Relaxed structures: GeS

In GeS, every S atom was replaced by Se or Te. Each began in the structure of GeS, and the atoms and the lattice relaxed within its symmetry.

GeSe (Pnma), relaxed in rev-vdW-DF2 (Quantum ESPRESSO) (doubtful):
{"group": "Pnma", "cell": {"a": 11.05, "b": 3.864, "c": 4.423}, "sites": [["Ge", "4c", 0.1257, 0.75, 0.6135], ["Se", "4c", 0.1464, 0.25, 0.9994]]}
